Crystal record: MnPt4Li3 (Pmmm)

MnPt4Li3 was derived from MnPd4Zn3 (Pmmm) by replacing Pd by Pt, then replacing Zn by Li.

The geometry is from r2SCAN (500 eV cutoff) under symmetry constraints. Values from the hybrid HSE06, PBEsol and the machine-learned potential MACE-MPA-0 follow a separate relaxation.

Computing times, on virtual CPUs of a shared AMD EPYC server
Method | k-points | One run
r2SCAN | 10×9×5 | 91 s on 1 CPU
PBEsol | 10×9×5 | 55 s on 1 CPU
r2SCAN (second run) | 10×9×5 | 61 s on 1 CPU
HSE06 | 8×7×4 | 64 s on 6 CPUs
MACE-MPA-0 | n/a | under 1 s on 1 CPU
PBEsol+DMFT (w2dynamics) | 10×10×4 | not given
One run is the wall time to compute the 8-atom cell from scratch, at fixed geometry with those k-points, plus any analysis of its bands, orbitals and charges, which differs between methods. DMFT's k-points and times are for primitive cells, which can have fewer atoms, and one run covers its bands and all the iterations of its loop.

r2SCAN tends to overstate a metal's moments. The formation energy's elemental references include antiferromagnetic fcc Mn. HSE06 tends to make a metal's bands too wide and its moments too large, so a GGA is often nearer to measurement. The density of states is a broadened average over interpolated bands, and can be 20% or more from the value at the Fermi level itself. Bulk MnPt4Li3 was computed with parallel spins. At its relaxed geometry under PBEsol, the lower of two antiparallel starts ends within 15 meV per magnetic atom, so the true order is left open.

Property | r2SCAN | HSE06 | PBEsol | MACE-MPA-0
Formation energy (eV/atom) | −0.597 | −0.646 | −0.429 | −0.508
Spin moment per atom (μB) | 0.57 | 0.59 | 0.51 | n/a
Volume per atom (Å³) | 13.82 | 13.94 | 13.36 | 13.92
Bulk modulus (GPa) | n/a | n/a | 126 | 105
Density of states at E_F (states/eV per atom) | 0.35 | 0.24 | 0.50 | n/a
Shear modulus (GPa) | n/a | n/a | 55 | 48
Debye temperature from elasticity (K) | n/a | n/a | 285 | 267
Highest phonon at Γ (cm⁻¹) | n/a | n/a | 433 | 395

It has no band gap in r2SCAN. It has none in HSE06 either. Dynamical mean-field theory (PBEsol+DMFT in w2dynamics; U = 6 eV and J = 0.76 eV on Mn d) describes the paramagnet at 600 K. Such results depend on U and J. The paramagnet is a metal whose carriers scatter off the localised d electrons of Mn, so no mass enhancement is given. It has unscreened d moments of up to 4.0 μB.

At 0 K, PBEsol finds no imaginary vibration at the zone centre.

The crystal is orthorhombic (Pmmm). Its primitive cell in POSCAR format:
MnPt4Li3
1.0
3.655 0 0
0 3.9146 0
0 0 7.7274
Mn Li Pt
1 3 4
Direct
0 0 0
0 0 0.5
0 0.5 0.2598
0 0.5 0.7402
0.5 0.5 0
0.5 0.5 0.5
0.5 0 0.2537
0.5 0 0.7463